Relaxed structures: Ga3Al2P2As3

Films of Ga3Al2P2As3 with (11-20) faces were cut to different thicknesses. Each has the bulk's composition, and bare surfaces. Indices refer to the conventional cell of the ordered crystal (R3m). The in-plane lattice was held at the bulk's, and all atoms relaxed.

Ga3Al2P2As3 (R3m), relaxed in PBE (VASP):
{"group": "R3m", "cell": {"a": 3.993, "c": 48.889}, "sites": [["Al", "3a", 0, 0, 0.4025], ["Al", "3a", 0, 0, 0.8], ["As", "3a", 0, 0, 0.3518], ["As", "3a", 0, 0, 0.5485], ["As", "3a", 0, 0, 0.9501], ["Ga", "3a", 0, 0, 0.0008], ["Ga", "3a", 0, 0, 0.1975], ["Ga", "3a", 0, 0, 0.5992], ["P", "3a", 0, 0, 0.1485], ["P", "3a", 0, 0, 0.7511]]}

The (11-20) surface of Ga3Al2P2As3 (R3m), 4.0 Å film, relaxed in PBE (VASP):
20
Lattice="16.4586 0 0 -0.9688 6.8481 0 0 0 14.9966" pbc="T T F"
As 15.312 1.14 6.196
As 1.782 3.938 6.187
As 4.717 6.72 6.199
P 8.589 2.578 6.403
P 11.449 5.248 6.407
Al 13.191 0.455 7.233
Ga 6.487 1.95 7.245
Ga -0.371 3.267 7.187
Ga 2.561 6.05 7.201
Al 9.374 4.606 7.273
Al 9.858 1.182 7.724
Ga 3.046 2.626 7.796
Al 12.707 3.879 7.764
Ga 6.003 5.374 7.752
Ga -0.855 6.691 7.809
P 11.934 1.824 8.589
P 8.105 6.002 8.594
As 2.266 0.514 8.81
As 5.201 3.296 8.798
As 14.828 4.564 8.8

The (11-20) surface of Ga3Al2P2As3 (R3m), 6.0 Å film, relaxed in PBE (VASP):
30
Lattice="16.4586 0 0 -0.9688 6.8481 0 0 0 16.9932" pbc="T T F"
As 15.432 0.961 6.205
As 1.953 3.738 6.202
As 4.932 6.506 6.215
P 8.782 2.431 6.391
P 11.558 5.133 6.388
Ga -0.384 3.254 6.81
Ga 2.587 6.034 6.822
Al 13.133 0.488 6.916
Ga 6.536 1.938 6.859
Al 9.353 4.635 6.952
Ga 16.216 0.176 8.497
As 2.266 0.496 8.497
Al 9.564 1.536 8.497
P 11.957 1.835 8.497
Ga 2.714 2.963 8.497
As 5.217 3.261 8.497
Al 12.327 4.246 8.497
As 14.808 4.56 8.497
Ga 5.731 5.711 8.497
P 8.14 5.99 8.497
Al 9.353 4.635 10.041
Al 13.133 0.488 10.077
Ga 6.536 1.938 10.134
Ga -0.384 3.254 10.183
Ga 2.587 6.034 10.171
P 8.782 2.431 10.602
P 11.558 5.133 10.605
As 15.432 0.961 10.788
As 1.953 3.738 10.791
As 4.932 6.506 10.778

The (11-20) surface of Ga3Al2P2As3 (R3m), 8.0 Å film, relaxed in PBE (VASP):
40
Lattice="16.4586 0 0 -0.9688 6.8481 0 0 0 18.9897" pbc="T T F"
As 1.95 3.734 6.146
As 15.411 0.965 6.158
As 4.95 6.503 6.167
P 8.784 2.436 6.407
P 11.56 5.134 6.413
Ga -0.347 3.204 6.889
Ga 2.643 5.977 6.887
Al 13.177 0.452 7.046
Ga 6.568 1.889 6.951
Al 9.394 4.599 7.088
Ga 16.32 0.093 8.322
Ga 2.796 2.872 8.339
Al 9.598 1.48 8.422
Al 12.403 4.179 8.41
Ga 5.794 5.632 8.36
As 2.327 0.437 8.523
As 5.264 3.211 8.54
As 14.866 4.511 8.549
P 11.978 1.796 8.566
P 8.175 5.954 8.566
As 15.351 1.087 10.44
P 8.659 2.53 10.424
P 11.494 5.22 10.424
As 4.78 6.635 10.45
As 1.843 3.861 10.467
Al 12.887 0.755 10.58
Ga 6.278 2.208 10.63
Al 9.114 4.904 10.568
Ga 15.835 3.517 10.668
Ga 2.312 6.296 10.65
Al 9.878 1.175 11.902
Al 12.692 3.876 11.944
Ga 6.084 5.313 12.039
Ga 3.128 2.553 12.103
Ga -0.831 6.628 12.101
P 12.044 1.71 12.577
P 8.3 5.86 12.583
As 2.435 0.309 12.844
As 5.435 3.079 12.823
As 14.927 4.389 12.831
